Relaxed structures: InSc2AlN4

Biaxial strain was applied to InSc2AlN4 in the (001) plane. Positive strain is tensile. The atoms and the rest of the lattice relaxed, so that the only stress is the imposed one.

InSc2AlN4 (P-4m2), relaxed in PBEsol (VASP):
{"group": "P-4m2", "cell": {"a": 3.396, "c": 9.379}, "sites": [["Al", "1b", 0.5, 0.5, 0], ["In", "1c", 0.5, 0.5, 0.5], ["N", "2g", 0, 0.5, 0.3591], ["N", "2g", 0, 0.5, 0.8975], ["Sc", "2e", 0, 0, 0.2317]]}

InSc2AlN4 (P-4m2), relaxed in LDA (SIESTA):
{"group": "P-4m2", "cell": {"a": 3.377, "c": 9.272}, "sites": [["Al", "1b", 0.5, 0.5, 0], ["In", "1c", 0.5, 0.5, 0.5], ["N", "2g", 0, 0.5, 0.3582], ["N", "2g", 0, 0.5, 0.8977], ["Sc", "2e", 0, 0, 0.2311]]}

InSc2AlN4 (P-4m2), -0.75% biaxial strain in the (001) plane, relaxed in PBEsol (VASP):
{"group": "P-4m2", "cell": {"a": 3.37, "c": 9.491}, "sites": [["Al", "1b", 0.5, 0.5, 0], ["In", "1c", 0.5, 0.5, 0.5], ["N", "2g", 0, 0.5, 0.3596], ["N", "2g", 0, 0.5, 0.8968], ["Sc", "2e", 0, 0, 0.2324]]}

InSc2AlN4 (P-4m2), -0.75% biaxial strain in the (001) plane, relaxed in r2SCAN (VASP):
{"group": "P-4m2", "cell": {"a": 3.378, "c": 9.557}, "sites": [["Al", "1b", 0.5, 0.5, 0], ["In", "1c", 0.5, 0.5, 0.5], ["N", "2g", 0, 0.5, 0.36], ["N", "2g", 0, 0.5, 0.8981], ["Sc", "2e", 0, 0, 0.2319]]}

InSc2AlN4 (P-4m2), -0.75% biaxial strain in the (001) plane, relaxed in LDA (SIESTA):
{"group": "P-4m2", "cell": {"a": 3.351, "c": 9.388}, "sites": [["Al", "1b", 0.5, 0.5, 0], ["In", "1c", 0.5, 0.5, 0.5], ["N", "2g", 0, 0.5, 0.3588], ["N", "2g", 0, 0.5, 0.8969], ["Sc", "2e", 0, 0, 0.2319]]}

InSc2AlN4 (P-4m2), +0.75% biaxial strain in the (001) plane, relaxed in PBEsol (VASP):
{"group": "P-4m2", "cell": {"a": 3.421, "c": 9.261}, "sites": [["Al", "1b", 0.5, 0.5, 0], ["In", "1c", 0.5, 0.5, 0.5], ["N", "2g", 0, 0.5, 0.3585], ["N", "2g", 0, 0.5, 0.8984], ["Sc", "2e", 0, 0, 0.2307]]}

InSc2AlN4 (P-4m2), +0.75% biaxial strain in the (001) plane, relaxed in r2SCAN (VASP):
{"group": "P-4m2", "cell": {"a": 3.429, "c": 9.336}, "sites": [["Al", "1b", 0.5, 0.5, 0], ["In", "1c", 0.5, 0.5, 0.5], ["N", "2g", 0, 0.5, 0.3589], ["N", "2g", 0, 0.5, 0.8996], ["Sc", "2e", 0, 0, 0.2303]]}

InSc2AlN4 (P-4m2), +0.75% biaxial strain in the (001) plane, relaxed in LDA (SIESTA):
{"group": "P-4m2", "cell": {"a": 3.402, "c": 9.151}, "sites": [["Al", "1b", 0.5, 0.5, 0], ["In", "1c", 0.5, 0.5, 0.5], ["N", "2g", 0, 0.5, 0.3575], ["N", "2g", 0, 0.5, 0.8986], ["Sc", "2e", 0, 0, 0.23]]}

InSc2AlN4 (P-4m2), +1.5% biaxial strain in the (001) plane, relaxed in PBEsol (VASP):
{"group": "P-4m2", "cell": {"a": 3.447, "c": 9.133}, "sites": [["Al", "1b", 0.5, 0.5, 0], ["In", "1c", 0.5, 0.5, 0.5], ["N", "2g", 0, 0.5, 0.3577], ["N", "2g", 0, 0.5, 0.8995], ["Sc", "2e", 0, 0, 0.2296]]}

InSc2AlN4 (P-4m2), +1.5% biaxial strain in the (001) plane, relaxed in r2SCAN (VASP):
{"group": "P-4m2", "cell": {"a": 3.454, "c": 9.215}, "sites": [["Al", "1b", 0.5, 0.5, 0], ["In", "1c", 0.5, 0.5, 0.5], ["N", "2g", 0, 0.5, 0.3582], ["N", "2g", 0, 0.5, 0.9006], ["Sc", "2e", 0, 0, 0.2293]]}

InSc2AlN4 (P-4m2), +1.5% biaxial strain in the (001) plane, relaxed in LDA (SIESTA):
{"group": "P-4m2", "cell": {"a": 3.427, "c": 9.02}, "sites": [["Al", "1b", 0.5, 0.5, 0], ["In", "1c", 0.5, 0.5, 0.5], ["N", "2g", 0, 0.5, 0.3567], ["N", "2g", 0, 0.5, 0.8998], ["Sc", "2e", 0, 0, 0.2288]]}

InSc2AlN4 (P-4m2), +1.5% biaxial strain in the (001) plane, other dimensions held, relaxed in PBEsol (VASP):
{"group": "P-4m2", "cell": {"a": 3.447, "c": 9.38}, "sites": [["Al", "1b", 0.5, 0.5, 0], ["In", "1c", 0.5, 0.5, 0.5], ["N", "2g", 0, 0.5, 0.3586], ["N", "2g", 0, 0.5, 0.8976], ["Sc", "2e", 0, 0, 0.2313]]}

InSc2AlN4 (P-4m2), +1.5% biaxial strain in the (001) plane, other dimensions held, relaxed in r2SCAN (VASP):
{"group": "P-4m2", "cell": {"a": 3.454, "c": 9.452}, "sites": [["Al", "1b", 0.5, 0.5, 0], ["In", "1c", 0.5, 0.5, 0.5], ["N", "2g", 0, 0.5, 0.359], ["N", "2g", 0, 0.5, 0.8988], ["Sc", "2e", 0, 0, 0.2308]]}

InSc2AlN4 (P-4m2), +1.5% biaxial strain in the (001) plane, other dimensions held, relaxed in LDA (SIESTA):
{"group": "P-4m2", "cell": {"a": 3.427, "c": 9.275}, "sites": [["Al", "1b", 0.5, 0.5, 0], ["In", "1c", 0.5, 0.5, 0.5], ["N", "2g", 0, 0.5, 0.3578], ["N", "2g", 0, 0.5, 0.8976], ["Sc", "2e", 0, 0, 0.2308]]}
